Hf4InGa (Cmmm)

Hf4InGa was modelled from Hf4InSn (Cmmm) by replacing Sn by Ga.

r2SCAN: meta-GGA DFT (VASP), gave the structure
PBEsol: plane-wave DFT (VASP), relaxed for itself
PET-MAD-S 1.6: machine-learned potential, relaxed for itself

Computing times, on virtual CPUs of a shared Intel Xeon server
Method | k-points | One run
r2SCAN (VASP) | 8×8×8 | 4.8 min on 2 CPUs
PBEsol (VASP) | 8×8×8 | 3.4 min on 1 CPU
HSE06 (VASP) | 6×6×6 | 13 min on 16 CPUs
PET-MAD-S 1.6 | n/a | under 1 s on 1 CPU
One run is the wall time to compute the 6-atom cell from scratch, at fixed geometry with those k-points, plus any analysis of its bands, orbitals and charges, which differs between methods. HSE06 (VASP) takes its exact exchange from every second k-point along each axis.

The density of states is a broadened average over interpolated bands, and can be 20% or more from the value at the Fermi level itself.

Orthorhombic, Cmmm (No. 65), with a = 4.822 Å, b = 10.707 Å, c = 4.826 Å
In 2a (0, 0, 0)
Ga 2c (0, 1/2, 1/2)
Hf 4i (0, 0.3372, 0), 4j (0, 0.1623, 1/2)

Property | r2SCAN | PBEsol | PET-MAD-S 1.6
Formation energy (eV/atom) | −0.267 | −0.239 | −0.249
Volume per atom (Å³) | 20.76 | 20.34 | 20.76
Bulk modulus (GPa) | n/a | n/a | 111
Density of states at E_F (states/eV per atom) | 0.36 | 0.43 | n/a

It has no band gap in r2SCAN, and the states at the Fermi level are mainly Hf d. It has none in HSE06 either.

At 0 K, PET-MAD-S 1.6 finds a vibration that is very soft or unstable.